Crystal record: La4Lu2IrTe2 (Amm2)

This crystal was built from La6IrTe2 (P-62m) by replacing 33.3% of the La by Lu in an ordered pattern.

Method
Our DFT code relaxed the cell in PBEsol, with our DFT code's soft PAW datasets, plane waves to 420 eV, Gaussian smearing of 0.1 eV. A copy was also relaxed with the machine-learned potential MACE-MPA-0, r2SCAN (our DFT code) and optPBE-vdW (VASP).

Computing times, on virtual CPUs of a shared AMD EPYC server
Method | k-points | One run
PBEsol (our DFT code) | 4×4×7 | 66 s on 1 CPU
optPBE-vdW (VASP) | 4×4×7 | not given
r2SCAN (our DFT code) | 4×4×7 | 65 s on 1 CPU
MACE-MPA-0 | n/a | under 1 s on 1 CPU
One run is the wall time to compute the 9-atom cell from scratch, at fixed geometry with those k-points, plus any analysis of its bands, orbitals and charges, which differs between methods.

A machine-learned potential finds that this structure, once disturbed, distorts and gains at least 9 meV per atom. optPBE-vdW is a nonlocal van der Waals functional whose exchange was fitted to molecular dimers. The density of states is a broadened average over interpolated bands, and can be 20% or more from the value at the Fermi level itself.

Structure
{"space_group": "Amm2 (No. 38)", "abc_angstrom": [3.891, 14.913, 8.559], "angles": [90, 90, 90], "sites": [["Te", "4e", 0.5, 0.1725, 0.4986], ["Lu", "4d", 0, 0.2011, 0.2032], ["La", "2a", 0, 0, 0.5834], ["La", "4e", 0.5, 0.3776, 0.3761], ["La", "2b", 0.5, 0, 0.2518], ["Ir", "2a", 0, 0, 0.0089]]}

Properties
Property | PBEsol | MACE-MPA-0 | r2SCAN | optPBE-vdW
Formation energy (eV/atom) | −0.767 | −0.801 | −0.844 | −0.767
Volume per atom (Å³) | 27.59 | 28.94 | 29.05 | 29.57
Bulk modulus (GPa) | 58 | n/a | n/a | n/a
Density of states within 0.4 eV of E_F (states/eV per atom) | 0.90 | n/a | 0.89 | 1.00
Shear modulus (GPa) | 27 | n/a | n/a | n/a
Debye temperature from elasticity (K) | 190 | n/a | n/a | n/a

It has no band gap in PBEsol.

Stability
At 0 K, PBEsol finds no imaginary vibration at the zone centre, though r2SCAN finds it unstable, with imaginary vibration at the zone centre (down to 25i cm⁻¹).